Computed properties of HgBeS2 (P-6m2)

HgBeS2 was built from PbZnS2 (P-6m2; itself made from GaSe by substitution) by replacing Zn by Be, then replacing Pb by Hg.

rVV10: plane-wave DFT (VASP), gave the structure
HSEsol: hybrid DFT (our DFT code), at the rVV10 geometry
r2SCAN+rVV10+SOC: meta-GGA DFT (our DFT code), at the rVV10 geometry

Computing times, on virtual CPUs of a shared Intel Xeon (Granite Rapids) server
Method | k-points | One run
rVV10 (VASP) | 13×13×2 | not given
r2SCAN+rVV10+SOC (our DFT code) | 13×13×2 | 4.8 min on 2 CPUs
HSEsol (our DFT code) | 7×7×1 | 2.3 min on 1 CPU
One run is the wall time to compute the 8-atom cell from scratch, at fixed geometry with those k-points, plus any analysis of its bands, orbitals and charges, which differs between methods.

The cell's proportions changed by 37% as it relaxed. The formation energy's elemental references include the S8 molecule. The geometry comes from the rVV10 functional, which tends to make lattice constants too large, by up to about 3%.

Property | Method and value
Band gap (eV) | rVV10 gives 0.00, HSEsol gives 0.59, r2SCAN+rVV10+SOC gives 0.14
Formation energy (eV/atom) | rVV10 gives −0.391
Volume per atom (Å³) | rVV10 gives 20.30

It has no band gap in rVV10.

At 0 K, rVV10 in our DFT code finds no imaginary vibration at the zone centre.

data_HgBeS2
_symmetry_space_group_name_H-M 'P-6m2'
_symmetry_Int_Tables_number 187
_cell_length_a 3.733
_cell_length_b 3.733
_cell_length_c 13.459
_cell_angle_alpha 90
_cell_angle_beta 90
_cell_angle_gamma 120
loop_
_atom_site_label
_atom_site_fract_x
_atom_site_fract_y
_atom_site_fract_z
S1 0.6667 0.3333 0.2188
S2 0.3333 0.6667 0.4146
Be1 0.6667 0.3333 0.3635
Hg1 0 0 0.0994

Be has 4 S at 1.95 to 2.26 Å.